KAg2AlF6 (Fm-3m)

This crystal was built from LiAg2AlF6 (Fm-3m) by replacing Li by K.

VASP relaxed the cell in HSE06, with PBE PAW potentials (F, Al, K_sv, Ag), a 520 eV cutoff, Gaussian smearing of 0.02 eV, 25% exact exchange screened at 0.2 1/Å, and energies, forces and stresses corrected to twice the k-points along each axis by r2SCAN's change. A copy was also relaxed with r2SCAN (VASP) and the machine-learned potential PET-MAD-S 1.6.

Computing times, on virtual CPUs of a shared Intel Xeon server
Method | k-points | One run
HSE06 (VASP) | 3×3×3 | 5.8 min on 8 CPUs
r2SCAN (VASP) | 6×6×6 | 7.9 min on 2 CPUs
TPSS (VASP) | 6×6×6 | 9.4 min on 1 CPU
MS0 (VASP) | 6×6×6 | 6.4 min on 2 CPUs
HSE12s (VASP) | 3×3×3 | 3.8 min on 6 CPUs
HSE06+BSE (VASP) | 5×5×5 | 18 min on 16 CPUs
PET-MAD-S 1.6 | n/a | under 1 s on 1 CPU
One run is the wall time to compute the 10-atom cell from scratch, at fixed geometry with those k-points, plus any analysis of its bands, orbitals and charges, which differs between methods. Semilocal runs correct the energies, forces and stresses of HSE06 (VASP) for a coarse k-mesh, and a single run's time leaves them out. The time of a method with +BSE in its name includes its semilocal bands and screening, but not the run whose gap it borrows.

A machine-learned potential finds that this structure, once disturbed, distorts and gains at least 120 meV per atom. The HSE06 k-mesh is coarse, which can put its gap about 0.05 eV off.

The crystal is cubic (Fm-3m). Its primitive cell in fractional coordinates:
a, b, c = 5.997, 5.997, 5.997 Å; α, β, γ = 60°, 60°, 60°
K 0 0 0
F 0.7125 0.2875 0.2875
F 0.2875 0.7125 0.7125
F 0.2875 0.7125 0.2875
F 0.7125 0.2875 0.7125
F 0.2875 0.2875 0.7125
F 0.7125 0.7125 0.2875
Al 0.5 0.5 0.5
Ag 0.25 0.25 0.25
Ag 0.75 0.75 0.75

Property | Method and value
Band gap (eV) | HSE06 gives 4.55, r2SCAN gives 2.88
Formation energy (eV/atom) | HSE06 gives −2.449, r2SCAN gives −2.533, PET-MAD-S 1.6 gives −2.532
Volume per atom (Å³) | HSE06 gives 15.25, r2SCAN gives 14.64, PET-MAD-S 1.6 gives 14.65
Harmonic-mean electron mass (m_e) | r2SCAN gives 0.534

In HSE06 the gap is indirect; the conduction edge is mainly Ag s. Excitons were added by the Bethe-Salpeter equation (HSE06+BSE, in VASP), on r2SCAN bands moved rigidly to the gap of HSE06. In tests, such excitons' binding energies lay 10 to 90% above those of published calculations. The ions are held still. In a polar crystal their screening weakens the real binding, at times severalfold if it is well under 1 eV. In HSE06+BSE, the lowest direct exciton's binding energy is 2.70 eV. The binding energy counts from the smallest direct gap, and that exciton is dark or weak.

At 0 K, PET-MAD-S 1.6 finds it unstable, with imaginary vibration at the zone centre (down to 160i cm⁻¹).